Cubic VCr2Sn from first principles

VCr2Sn was derived from VFe2Sn (Fm-3m) by replacing Fe by Cr.

Method
VASP relaxed the cell in PBEsol, with PBE PAW potentials (V_sv, Cr_pv, Sn_d), a 500 eV cutoff, Gaussian smearing of 0.1 eV. A copy was also relaxed with the machine-learned potential SevenNet-0.

Computing times, on virtual CPUs of a shared Intel Xeon server
Method | k-points | One run
PBEsol (VASP) | 10×10×10 | 1.7 min on 1 CPU
r2SCAN (VASP) | 10×10×10 | 4.2 min on 1 CPU
SevenNet-0 | n/a | under 1 s on 1 CPU
One run is the wall time to compute the 4-atom cell from scratch, at fixed geometry with those k-points, plus any analysis of its bands, orbitals and charges, which differs between methods.

Bulk VCr2Sn was computed with parallel spins. At its relaxed geometry under PBEsol, one antiparallel start ends about 75 meV per magnetic atom higher, and no other order was tried.

Structure
The crystal is cubic (Fm-3m). Its primitive cell in extended XYZ format, in Å:
4
Lattice="0 3.0479 3.0479 3.0479 0 3.0479 3.0479 3.0479 0" pbc="T T T"
V 0 0 0
Cr 4.572 4.572 4.572
Cr 1.524 1.524 1.524
Sn 3.048 3.048 3.048

Stability
At 0 K, PBEsol finds no imaginary vibration at the zone centre. In PBEsol it is unstable against its elements.

Properties
Property | Method and value
Formation energy (eV/atom) | SevenNet-0 gives 0.101
Volume per atom (Å³) | SevenNet-0 gives 14.10
Bulk modulus (GPa) | SevenNet-0 gives 183